Relaxed structures: Ge3N4

In Ge3N4, one N atom in 24 (site 2 of 2) was replaced by P or As. All runs used one cell of 42 atoms, in which the atoms and the lattice relaxed.

P substituting for N (site 2 of 2) in Ge3N4 (P63/m), 1 in 24, relaxed in r2SCAN (VASP):
{"group": "P3", "cell": {"a": 8.158, "c": 9.265}, "sites": [["Ge", "3d", 0.0945, 0.8367, 0.1109], ["Ge", "3d", 0.0945, 0.837, 0.7694], ["Ge", "3d", 0.096, 0.8374, 0.4403], ["Ge", "3d", 0.4822, 0.03, 0.9399], ["Ge", "3d", 0.5052, 0.0738, 0.2751], ["Ge", "3d", 0.5053, 0.0738, 0.6058], ["N", "1a", 0, 0, 0.1073], ["N", "1a", 0, 0, 0.4404], ["N", "1a", 0, 0, 0.773], ["N", "1c", "2/3", "1/3", 0.2857], ["N", "1c", "2/3", "1/3", 0.6068], ["N", "3d", 0.0119, 0.3711, 0.4405], ["N", "3d", 0.0143, 0.6907, 0.2754], ["N", "3d", 0.0148, 0.6908, 0.6051], ["N", "3d", 0.0256, 0.3798, 0.7673], ["N", "3d", 0.027, 0.381, 0.1132], ["N", "3d", 0.045, 0.7058, 0.94], ["P", "1c", "2/3", "1/3", 0.9533]]}

P substituting for N (site 2 of 2) in Ge3N4 (P63/m), 1 in 24, relaxed in PBEsol (VASP):
{"group": "P3", "cell": {"a": 8.152, "c": 9.266}, "sites": [["Ge", "3d", 0.0924, 0.8348, 0.1098], ["Ge", "3d", 0.0928, 0.8356, 0.7684], ["Ge", "3d", 0.094, 0.8356, 0.4391], ["Ge", "3d", 0.4809, 0.0312, 0.9382], ["Ge", "3d", 0.5034, 0.0746, 0.2744], ["Ge", "3d", 0.5038, 0.0744, 0.6048], ["N", "1a", 0, 0, 0.1061], ["N", "1a", 0, 0, 0.4395], ["N", "1a", 0, 0, 0.7722], ["N", "1c", "2/3", "1/3", 0.2969], ["N", "1c", "2/3", "1/3", 0.6159], ["N", "3d", 0.0111, 0.6885, 0.2743], ["N", "3d", 0.0127, 0.689, 0.6041], ["N", "3d", 0.0133, 0.3709, 0.4397], ["N", "3d", 0.0243, 0.3773, 0.7661], ["N", "3d", 0.0279, 0.3803, 0.1122], ["N", "3d", 0.0447, 0.7043, 0.9386], ["P", "1c", "2/3", "1/3", 0.9751]]}

As substituting for N (site 2 of 2) in Ge3N4 (P63/m), 1 in 24, relaxed in r2SCAN (VASP):
{"group": "P3", "cell": {"a": 8.172, "c": 9.278}, "sites": [["As", "1b", "1/3", "2/3", 0.9769], ["Ge", "3d", 0.1452, 0.3562, 0.9394], ["Ge", "3d", 0.1721, 0.4075, 0.2765], ["Ge", "3d", 0.1724, 0.4074, 0.6063], ["Ge", "3d", 0.4083, 0.2376, 0.4408], ["Ge", "3d", 0.4089, 0.2389, 0.1121], ["Ge", "3d", 0.4095, 0.239, 0.7692], ["N", "1b", "1/3", "2/3", 0.2999], ["N", "1b", "1/3", "2/3", 0.6168], ["N", "1c", "2/3", "1/3", 0.1078], ["N", "1c", "2/3", "1/3", 0.4411], ["N", "1c", "2/3", "1/3", 0.7736], ["N", "3d", 0.0201, 0.3025, 0.1149], ["N", "3d", 0.0203, 0.3057, 0.7663], ["N", "3d", 0.0257, 0.32, 0.4414], ["N", "3d", 0.3254, 0.2835, 0.9401], ["N", "3d", 0.3443, 0.3205, 0.6053], ["N", "3d", 0.3451, 0.3214, 0.2761]]}

As substituting for N (site 2 of 2) in Ge3N4 (P63/m), 1 in 24, relaxed in PBEsol (VASP):
{"group": "P3", "cell": {"a": 8.167, "c": 9.28}, "sites": [["As", "1b", "1/3", "2/3", 0.9878], ["Ge", "3d", 0.1436, 0.3564, 0.9385], ["Ge", "3d", 0.1706, 0.4081, 0.2763], ["Ge", "3d", 0.1709, 0.408, 0.6057], ["Ge", "3d", 0.4085, 0.2394, 0.4402], ["Ge", "3d", 0.4091, 0.2407, 0.1115], ["Ge", "3d", 0.4098, 0.2407, 0.7685], ["N", "1b", "1/3", "2/3", 0.3061], ["N", "1b", "1/3", "2/3", 0.6214], ["N", "1c", "2/3", "1/3", 0.107], ["N", "1c", "2/3", "1/3", 0.4407], ["N", "1c", "2/3", "1/3", 0.7733], ["N", "3d", 0.0187, 0.3021, 0.1146], ["N", "3d", 0.019, 0.3061, 0.7655], ["N", "3d", 0.0242, 0.3186, 0.441], ["N", "3d", 0.3238, 0.2829, 0.9394], ["N", "3d", 0.345, 0.323, 0.6047], ["N", "3d", 0.3461, 0.3244, 0.2756]]}
